Cd2SnS3 (P-3m1)

The starting structure is that of CdS (Fm-3m), with 1/3 of the Cd replaced by Sn in one ordered arrangement.

Method
Structure relaxed by PBEsol in a DFT program. Relaxed separately: the machine-learned potential PET-OMat-S and r2SCAN.

Computing times, on virtual CPUs of a shared Intel Xeon (Granite Rapids) server
Method | k-points | One run
PBEsol | 11×11×4 | 48 s on 1 CPU
r2SCAN | 11×11×4 | 34 s on 1 CPU
PET-OMat-S | n/a | under 1 s on 1 CPU
One run is the wall time to compute the 6-atom cell from scratch, at fixed geometry with those k-points, plus any analysis of its bands, orbitals and charges, which differs between methods.

The formation energy's elemental references include the S8 molecule.

Properties
Property | Method and value
Band gap (eV) | PBEsol gives 0.00, r2SCAN gives 0.29
Formation energy (eV/atom) | PBEsol gives −0.531, PET-OMat-S gives −0.471, r2SCAN gives −0.629
Volume per atom (Å³) | PBEsol gives 20.97, PET-OMat-S gives 22.24, r2SCAN gives 21.68
Bulk modulus (GPa) | PBEsol gives 76, PET-OMat-S gives 63
Shear modulus (GPa) | PBEsol gives 31, PET-OMat-S gives 26
Debye temperature from elasticity (K) | PBEsol gives 279, PET-OMat-S gives 260
Highest TO phonon at Γ (cm⁻¹) | PBEsol gives 252, PET-OMat-S gives 236, r2SCAN gives 261

It has no band gap in PBEsol.

Stability
At 0 K, PBEsol finds no imaginary vibration at the zone centre, though PET-OMat-S finds it unstable, with imaginary vibration in a supercell of 24 atoms (down to 53i cm⁻¹).

Structure
data_Cd2SnS3
_symmetry_space_group_name_H-M 'P-3m1'
_symmetry_Int_Tables_number 164
_cell_length_a 3.909
_cell_length_b 3.909
_cell_length_c 9.506
_cell_angle_alpha 90
_cell_angle_beta 90
_cell_angle_gamma 120
loop_
_atom_site_label
_atom_site_fract_x
_atom_site_fract_y
_atom_site_fract_z
S1 0 0 0.5
S2 0.3333 0.6667 0.1815
Cd1 0.6667 0.3333 0.3404
Sn1 0 0 0

Cd has 6 S at 2.72 Å; Sn has 6 S at 2.84 Å.